Relaxed structures: GeSc2Te4

In a sheet of GeSc2Te4, one Te atom in 16 (6-fold site) was replaced by As or I. All runs used one cell of 28 atoms, in which the atoms and the in-plane lattice relaxed.

As substituting for Te (6-fold site) in a sheet of GeSc2Te4, 1 in 16, relaxed in PBEsol (VASP):
28
Lattice="8.1191 0 0 -4.0595 7.0313 0 0 0 23.407" pbc="T T F"
Te 0.007 0.004 6.546
Te 4.052 0.004 6.546
Te 2.03 3.507 6.546
Te -2.03 3.516 6.647
Sc 0.054 2.313 8.15
Sc 4.006 2.313 8.15
Sc -2.03 5.921 8.15
Sc 2.03 5.859 8.075
As 2.03 1.172 9.961
Te 6.089 1.169 9.975
Te 0.003 4.689 9.975
Te 4.057 4.689 9.975
Ge 0.169 0.098 11.546
Ge 3.891 0.098 11.546
Ge 2.03 3.321 11.546
Ge -2.03 3.516 11.755
Te 2.03 5.859 13.426
Te 0.015 2.335 13.457
Te 4.045 2.335 13.457
Te -2.03 5.877 13.457
Sc 6.089 1.11 15.301
Sc 0.054 4.719 15.301
Sc 4.006 4.719 15.301
Sc 2.03 1.172 15.368
Te -2.03 3.516 16.796
Te 0 0 16.916
Te 4.059 0 16.916
Te 2.03 3.515 16.916

I substituting for Te (6-fold site) in a sheet of GeSc2Te4, 1 in 16, relaxed in PBEsol (VASP):
28
Lattice="8.2185 0 0 -4.1093 7.1174 0 0 0 23.407" pbc="T T F"
Te -2.055 3.559 6.426
Te 2.055 3.562 6.54
Te 0.003 7.116 6.54
Te 4.107 7.116 6.54
Sc -0.047 2.4 8.006
Sc 4.157 2.4 8.006
Sc -2.055 5.877 8.006
Sc 2.055 5.931 8.073
I 2.055 1.186 9.879
Te 6.164 1.199 9.954
Te -0.011 4.739 9.954
Te 4.12 4.739 9.954
Ge -2.055 3.559 11.671
Ge 2.055 3.665 11.801
Ge 0.092 7.065 11.801
Ge 4.018 7.065 11.801
Te -0.013 2.38 13.434
Te 4.122 2.38 13.434
Te -2.055 5.916 13.434
Te 2.055 5.931 13.46
Sc 2.055 1.186 15.321
Sc 6.164 1.245 15.382
Sc -0.051 4.716 15.382
Sc 4.16 4.716 15.382
Te 4.11 -0.001 16.847
Te 8.218 -0.001 16.847
Te 2.055 3.56 16.847
Te -2.055 3.559 16.971
